Crystal record: Li2B2Se3S (C2)

Li2B2Se3S was modelled from CuBSe2 (I-42d) by replacing Cu by Li, then replacing 25% of the Se by S in an ordered pattern.

Method
Structure relaxed by HSE06 in our DFT code. Also run on that structure: r2SCAN+D3(BJ) (GPAW). Relaxed separately: r2SCAN (our DFT code) and the machine-learned potential MACE-MPA-0.

Computing times, on virtual CPUs of a shared AMD EPYC server
Method | k-points | One run
HSE06 (our DFT code) | 6×6×6 | 1.9 min on 4 CPUs
HSE06 (VASP) | 3×3×3 | not given
r2SCAN (our DFT code) | 6×6×6 | 84 s on 1 CPU
r2SCAN+D3(BJ) (GPAW) | 6×6×6 | not given
rMS-RPBEl (VASP) | 6×6×6 | not given
RS-DDH (our DFT code) | 4×4×4 | 87 s on 1 CPU
RPA@r2SCAN (VASP) | n/a | not given
MACE-MPA-0 | n/a | under 1 s on 1 CPU
One run is the wall time to compute the 8-atom cell from scratch, at fixed geometry with those k-points, plus any analysis of its bands, orbitals and charges, which differs between methods. One run of RS-DDH (our DFT code) leaves out the run for its permittivity. Semilocal runs correct the energies, forces and stresses of HSE06 (VASP) for a coarse k-mesh, and a single run's time leaves them out. The RPA's time for a cell covers about twenty starts of its program, on the primitive cell and several k-meshes, which count as one run.

Structure
The crystal is monoclinic (C2). Its primitive cell in fractional coordinates:
a, b, c = 5.797, 5.909, 5.797 Å; α, β, γ = 123.67°, 121.9°, 84.73°
B 0.2616 0.7442 0.4985
B 0.5042 0.5058 0.0174
Li 0.7485 0.2691 0.4957
Li 0.9766 0.9809 0.9794
S 0.5518 0.625 0.4268
Se 0.3789 0.8114 0.941
Se 0.1988 0.125 0.5738
Se 0.8796 0.4386 0.0675

Li has 1 S at 2.43 and 3 Se at 2.52 to 2.55 Å; B has 1 S at 1.92 and 3 Se at 2.07 to 2.08 Å.

Stability
At 0 K, PBEsol in our DFT code finds no imaginary vibration at the zone centre. The RPA's numerical error is about 5 meV per atom in a crystal with a clear gap and 15 in one without, or at times three times that, so it doesn't resolve smaller differences. In RPA@r2SCAN (VASP), at the HSE06 geometry, this crystal's energy of mixing from LiBSe2 and LiBS2 in the I-42d structure is 4.9 meV/atom.

Properties
Property | Method and value
Band gap (eV) | HSE06 gives 2.89, r2SCAN gives 2.48, r2SCAN+D3(BJ) gives 2.46
Volume per atom (Å³) | HSE06 gives 16.81, r2SCAN gives 16.98, MACE-MPA-0 gives 17.25
Bulk modulus (GPa) | MACE-MPA-0 gives 57
Harmonic-mean electron mass (m_e) | r2SCAN gives 0.411
Harmonic-mean hole mass (m_e) | r2SCAN gives 0.42
Shear modulus (GPa) | MACE-MPA-0 gives 27
Debye temperature from elasticity (K) | MACE-MPA-0 gives 348

In HSE06 the gap is direct; the valence edge is mainly Se p; the conduction edge is mainly B p and Se d.